Relaxed structures: PbHfS3

In PbHfS3, every Hf atom was replaced by Zr or Sn. Each began in the structure of PbHfS3, and the atoms and the lattice relaxed within its symmetry.

PbZrS3 (Pnma), relaxed in PBE (VASP):
{"group": "Pnma", "cell": {"a": 9.346, "b": 3.814, "c": 14.124}, "sites": [["Pb", "4c", 0.0333, 0.25, 0.6709], ["S", "4c", 0.0075, 0.25, 0.8956], ["S", "4c", 0.1738, 0.25, 0.4885], ["S", "4c", 0.2331, 0.75, 0.7128], ["Zr", "4c", 0.1639, 0.25, 0.0471]]}

PbSnS3 (Pnma), relaxed in PBE (VASP):
{"group": "Pnma", "cell": {"a": 9.087, "b": 3.866, "c": 14.326}, "sites": [["Pb", "4c", 0.0112, 0.25, 0.6693], ["S", "4c", 0.0155, 0.25, 0.8958], ["S", "4c", 0.164, 0.25, 0.4922], ["S", "4c", 0.2206, 0.75, 0.7094], ["Sn", "4c", 0.1655, 0.25, 0.0494]]}
